Monoclinic CaHfAl5Sb5 from first principles

The starting structure is that of CeGe5 (Immm), with Ge replaced by equal parts of Al and Sb and Ce replaced by equal parts of Ca and Hf in one ordered arrangement.

How was it computed?
We optimised the atoms and lattice with plane-wave PBEsol in GPAW, keeping the symmetry.

Computing times, on virtual CPUs of a shared server
Method | k-points | One run
PBEsol (GPAW) | 9×9×4 | 23 min on 8 CPUs
One run is the wall time to compute the 12-atom cell from scratch, at fixed geometry with those k-points, plus any analysis of its bands, orbitals and charges, which differs between methods.

The density of states is a broadened average over interpolated bands, and can be 20% or more from the value at the Fermi level itself. The k-mesh alone can make changes of about 3% in the density of states, so its trend here is hardly resolved.

What does the calculation predict?
Property | PBEsol
Formation energy (eV/atom) | −0.167
Volume per atom (Å³) | 22.67
Density of states within 0.4 eV of E_F (states/eV per atom) | 0.43

It has no band gap in PBEsol. The machine-learned potential MACE-MPA-0 has no result, as it relaxes the parent to another structure.

Where are the atoms?
data_CaHfAl5Sb5
_symmetry_space_group_name_H-M 'Cm'
_symmetry_Int_Tables_number 8
_cell_length_a 13.848
_cell_length_b 3.994
_cell_length_c 10.996
_cell_angle_alpha 90
_cell_angle_beta 116.51
_cell_angle_gamma 90
loop_
_atom_site_label
_atom_site_fract_x
_atom_site_fract_y
_atom_site_fract_z
Al1 0.0732 0 0.7203
Al2 0.4405 0 0.721
Al3 0.7803 0 0.713
Al4 0.8589 0 0.5185
Al5 0.9026 0 0.2809
Ca1 0.0086 0 0.0028
Sb1 0.2904 0 0.9132
Sb2 0.1639 0 0.5252
Sb3 0.5233 0 0.2418
Sb4 0.7131 0 0.0546
Sb5 0.2467 0 0.3153
Hf1 0.4985 0 0.4933